Crystal record: AsGa2N2P (Cm)

AsGa2N2P was built from InGa2N2P (Cm; itself made from GaN by substitution) by replacing In by As.

We optimised the atoms and lattice with plane-wave PBEsol in VASP, keeping the symmetry. For comparison we relaxed it with the machine-learned potential PET-MAD-S 1.6.

Computing times, on virtual CPUs of a shared server
Method | k-points | One run
PBEsol (VASP) | 9×9×4 | 4.2 min on 4 CPUs
SCAN (VASP) | 9×9×4 | 4.6 min on 8 CPUs
PET-MAD-S 1.6 | n/a | under 1 s on 1 CPU
One run is the wall time to compute the 12-atom cell from scratch, at fixed geometry with those k-points, plus any analysis of its bands, orbitals and charges, which differs between methods.

The formation energy's elemental references include orthorhombic P.

Monoclinic, Cm (No. 8), with a = 13.563 Å, b = 3.398 Å, c = 8.542 Å, β = 114.1°
N 2a (0.7377, 0, 0.903), 2a (0.4908, 0, 0.843), 2a (0.8247, 0, 0.585), 2a (0.4351, 0, 0.183)
P 2a (0.1773, 0, 0.202), 2a (0.0877, 0, 0.547)
Ga 2a (0.2735, 0, 0.020), 2a (0.5540, 0, 0.101), 2a (0.5930, 0, 0.735), 2a (0.2508, 0, 0.500)
As 2a (0.9014, 0, 0.818), 2a (0.9239, 0, 0.314)

Method | Formation energy (eV/atom) | Volume per atom (Å³) | Bulk modulus (GPa)
PBEsol | 0.000 | 14.98 | n/a
PET-MAD-S 1.6 | −0.023 | 15.22 | 97

It has no band gap in PBEsol.

At 0 K, PET-MAD-S 1.6 finds no imaginary vibration in a supercell of 48 atoms.